Relaxed structures: Ge2SiN4

Films of Ge2SiN4 with (010) faces were cut to different thicknesses. Each has the bulk's composition, and bare surfaces. Indices refer to the conventional cell of the ordered crystal (P21/m). On the hexagonal axes of the simpler crystal in which Si and Ge aren't told apart, (010) is of the type {0001}. The in-plane lattice was held at the bulk's, and all atoms relaxed.

The (010) surface of Ge2SiN4 (P21/m), 4.6 Å film, relaxed in PBEsol (GPAW):
21
Lattice="7.9436 0 0 -3.8979 6.8866 0 0 0 16.0352" pbc="T T F"
N 3.932 2.247 6.137
N -0.865 2.37 6.366
N -1.482 6.588 6.421
N 2.371 4.977 6.475
Ge 5.6 1.462 6.591
Ge 3.851 4.077 6.624
Si 2.559 1.302 6.695
N 5.238 0.302 8.018
N 1.777 2.135 8.018
Ge -0.065 2.765 8.018
N 5.094 4.282 8.018
N 0.096 4.621 8.018
Si 1.661 5.416 8.018
Ge -1.474 5.637 8.018
Si 2.559 1.302 9.34
Ge 5.6 1.462 9.444
Ge 3.851 4.077 9.411
N 2.371 4.977 9.56
N -1.482 6.588 9.614
N -0.865 2.37 9.669
N 3.932 2.247 9.898

The (010) surface of Ge2SiN4 (P21/m), 6.1 Å film, relaxed in PBEsol (GPAW):
28
Lattice="7.9436 0 0 -3.8979 6.8866 0 0 0 17.5528" pbc="T T F"
N 3.928 2.259 6.213
N -1.038 2.467 6.336
N -1.34 6.681 6.378
N 2.365 4.795 6.466
Ge 5.537 1.434 6.691
Ge 3.914 4.054 6.718
Si 2.552 1.373 6.8
Ge -0.109 2.786 7.873
Si 1.681 5.353 7.923
Ge -1.427 5.671 7.87
N 5.44 0.212 8.046
N 1.605 2.028 8.063
N 5.056 4.529 8.055
N 0.098 4.627 8.061
N 3.948 2.259 9.492
N -1.01 2.357 9.497
N 2.441 4.858 9.489
N -1.394 6.674 9.507
Si 2.364 1.533 9.63
Ge 5.473 1.215 9.683
Ge 4.155 4.1 9.68
Ge 0.132 2.833 10.835
Si 1.494 5.514 10.753
Ge -1.491 5.453 10.862
N 1.681 2.092 11.087
N 5.386 0.206 11.174
N 5.084 4.419 11.217
N 0.118 4.628 11.34
